Relaxed structures: WO3

The amount of N in WO3 was varied, by putting it in place of one O atom (next to 1 W) in cells of 32 and 16 atoms. In each cell the atoms and the lattice relaxed.

N substituting for O (next to 1 W) in WO3 (P4/ncc), 4.17% N, spin-polarized, relaxed in r2SCAN (VASP) (doubtful: the cells may differ in a second way, such as a distortion that only some of them made, so their differences needn't come from the stated change):
{"group": "I4", "cell": {"a": 7.482, "c": 15.668}, "sites": [["N", "2a", 0, 0, 0.7503], ["O", "2a", 0, 0, 0.0048], ["O", "2a", 0, 0, 0.2533], ["O", "2a", 0, 0, 0.5011], ["O", "4b", 0, 0.5, 0.0022], ["O", "4b", 0, 0.5, 0.2522], ["O", "8c", 0.0409, 0.7492, 0.1294], ["O", "8c", 0.0415, 0.7496, 0.3786], ["O", "8c", 0.0418, 0.7497, 0.6278], ["O", "8c", 0.0424, 0.7492, 0.8783], ["W", "2a", 0, 0, 0.1171], ["W", "2a", 0, 0, 0.3666], ["W", "2a", 0, 0, 0.6155], ["W", "2a", 0, 0, 0.8652], ["W", "4b", 0, 0.5, 0.1153], ["W", "4b", 0, 0.5, 0.3653]]}

N substituting for O (next to 1 W) in WO3 (P4/ncc), 4.17% N, spin-polarized, relaxed in PBEsol (Quantum ESPRESSO) (doubtful: the cells may differ in a second way, such as a distortion that only some of them made, so their differences needn't come from the stated change):
{"group": "I4", "cell": {"a": 7.504, "c": 15.574}, "sites": [["N", "2a", 0, 0, 0.7498], ["O", "2a", 0, 0, 0.0042], ["O", "2a", 0, 0, 0.2527], ["O", "2a", 0, 0, 0.5006], ["O", "4b", 0, 0.5, 0.0017], ["O", "4b", 0, 0.5, 0.2517], ["O", "8c", 0.0369, 0.7493, 0.1291], ["O", "8c", 0.0374, 0.7496, 0.3784], ["O", "8c", 0.0378, 0.7497, 0.6277], ["O", "8c", 0.0382, 0.7491, 0.8779], ["W", "2a", 0, 0, 0.1179], ["W", "2a", 0, 0, 0.3676], ["W", "2a", 0, 0, 0.6168], ["W", "2a", 0, 0, 0.8655], ["W", "4b", 0, 0.5, 0.1164], ["W", "4b", 0, 0.5, 0.3664]]}

N substituting for O (next to 1 W) in WO3 (P4/ncc), 8.33% N, spin-polarized, relaxed in r2SCAN (VASP):
16
Lattice="5.2717 0 0 0 5.2717 0 0 0 7.9266" pbc="T T T"
O 2.636 0 0.037
W 0 2.636 1.743
O 1.1 1.088 1.977
O 3.724 1.536 1.977
O 1.548 3.736 1.977
O 4.172 4.184 1.977
W 2.636 0 2.239
O 0 2.636 3.934
O 2.636 0 4.007
W 0 2.636 5.705
O 4.171 1.093 5.944
O 1.543 1.536 5.944
O 3.729 3.736 5.944
O 1.1 4.178 5.944
W 2.636 0 6.202
N 0 2.636 7.863

N substituting for O (next to 1 W) in WO3 (P4/ncc), 8.33% N, spin-polarized, relaxed in PBEsol (Quantum ESPRESSO):
16
Lattice="5.2839 0 0 0 5.2839 0 0 0 7.868" pbc="T T T"
O 2.642 0 0.045
W 0 2.642 1.736
O 1.116 1.103 1.962
O 3.745 1.526 1.962
O 1.539 3.758 1.962
O 4.167 4.18 1.962
W 2.642 0 2.206
O 0 2.642 3.896
O 2.642 0 3.988
W 0 2.642 5.679
O 4.17 1.107 5.903
O 1.535 1.528 5.903
O 3.749 3.755 5.903
O 1.113 4.177 5.903
W 2.642 0 6.14
N 0 2.642 7.797
